Tetragonal NiGaSe2 from first principles

NiGaSe2 was modelled from NiGaSe2 (I-42d) by rearranging the Ni and Ga atoms into a pattern of space group P-4m2.

How was it computed?
VASP relaxed the cell in r2SCAN, with PBE PAW potentials (Ni, Ga_d, Se), a 450 eV cutoff, Gaussian smearing of 0.1 eV. A copy was also relaxed with PBEsol (VASP) and the machine-learned potential PET-OMat-S.

Computing times, on virtual CPUs of a shared Intel Xeon server
Method | k-points | One run
r2SCAN (VASP) | 9×9×6 | not given
r2SCAN (GPAW) | 9×9×6 | 82 s on 4 CPUs
PBEsol (VASP) | 9×9×6 | not given
LAK (VASP) | 9×9×6 | not given
mBEEF (VASP) | 9×9×6 | not given
PET-OMat-S | n/a | under 1 s on 1 CPU
PBEsol+DMFT (w2dynamics) | 12×12×8 | not given
One run is the wall time to compute the 4-atom cell from scratch, at fixed geometry with those k-points, plus any analysis of its bands, orbitals and charges, which differs between methods. DMFT's k-points and times are for primitive cells, which can have fewer atoms, and one run covers its bands and all the iterations of its loop.

The properties listed below are for a state with no moment on Ni. The density of states is a broadened average over interpolated bands, and can be 20% or more from the value at the Fermi level itself.

Where are the atoms?
The crystal is tetragonal (P-4m2). Its primitive cell in extended XYZ format, in Å:
4
Lattice="2.7098 -2.7098 0 -2.7098 -2.7098 0 0 0 -5.6736" pbc="T T T"
Ni 0 -2.71 -2.837
Ga 0 0 0
Se -1.355 -1.355 -1.532
Se 1.355 -1.355 -4.141

What does the calculation predict?
Property | Method and value
Formation energy (eV/atom) | r2SCAN gives −0.442, PBEsol gives −0.371, PET-OMat-S gives −0.367
Volume per atom (Å³) | r2SCAN gives 20.83, PBEsol gives 20.59, PET-OMat-S gives 21.71
Bulk modulus (GPa) | PBEsol gives 75, PET-OMat-S gives 62
Density of states at E_F (states/eV per atom) | r2SCAN gives 0.68, PBEsol gives 0.64
Shear modulus (GPa) | PBEsol gives 24, PET-OMat-S gives 20

It has no band gap in r2SCAN, and the states at the Fermi level are mainly Ni d. The hybrid HSE06 in the program VASP has no result, as it failed a test of convergence. The hybrid sX-LDA in the program VASP has no result, as it failed a test of convergence. Dynamical mean-field theory (PBEsol+DMFT in w2dynamics; U = 8.5 eV and J = 0.93 eV on Ni d; a static U of 3 eV on Se p) describes the paramagnet at 600 K. Such results depend on U and J, and a gap is typically 0.6 eV off. The paramagnet is an insulator, whose states are 51% Ni d just below the gap and 66% just above. It has a gap of about 0.4 eV and unscreened d moments of up to 0.9 μB.

What is known of its stability?
At 0 K, PBEsol finds no imaginary vibration at the zone centre.